Relaxed structures: Sc2InGaAl2N6

Hydrostatic pressure was applied to Sc2InGaAl2N6. The atoms and the lattice relaxed at each pressure.

Sc2InGaAl2N6 (C2), at 4 GPa, relaxed in PBEsol (VASP):
{"group": "C2", "cell": {"a": 5.315, "b": 9.113, "c": 5.311, "beta": 110.02}, "sites": [["Al", "2a", 0, 0.3358, 0], ["Al", "2b", 0, 0.832, 0.5], ["Ga", "2a", 0, 0.6743, 0], ["In", "2b", 0, 0.1638, 0.5], ["N", "4c", 0.2391, 0.6795, 0.7607], ["N", "4c", 0.2415, 0.8328, 0.246], ["N", "4c", 0.2438, 0.4841, 0.2455], ["Sc", "2a", 0, 0.0019, 0], ["Sc", "2b", 0, 0.4994, 0.5]]}

Sc2InGaAl2N6 (C2), at 8 GPa, relaxed in PBEsol (VASP):
{"group": "C2", "cell": {"a": 5.285, "b": 9.061, "c": 5.281, "beta": 110.0}, "sites": [["Al", "2a", 0, 0.3356, 0], ["Al", "2b", 0, 0.8321, 0.5], ["Ga", "2a", 0, 0.6733, 0], ["In", "2b", 0, 0.1637, 0.5], ["N", "4c", 0.2393, 0.6797, 0.7607], ["N", "4c", 0.2411, 0.8328, 0.2462], ["N", "4c", 0.2432, 0.4843, 0.2449], ["Sc", "2a", 0, 0.002, 0], ["Sc", "2b", 0, 0.4996, 0.5]]}

Sc2InGaAl2N6 (C2), at 16 GPa, relaxed in PBEsol (VASP):
{"group": "C2", "cell": {"a": 5.232, "b": 8.971, "c": 5.228, "beta": 109.95}, "sites": [["Al", "2a", 0, 0.3352, 0], ["Al", "2b", 0, 0.8324, 0.5], ["Ga", "2a", 0, 0.672, 0], ["In", "2b", 0, 0.1636, 0.5], ["N", "4c", 0.2394, 0.68, 0.7607], ["N", "4c", 0.2408, 0.8329, 0.2462], ["N", "4c", 0.2425, 0.4845, 0.2441], ["Sc", "2a", 0, 0.0023, 0], ["Sc", "2b", 0, 0.4999, 0.5]]}
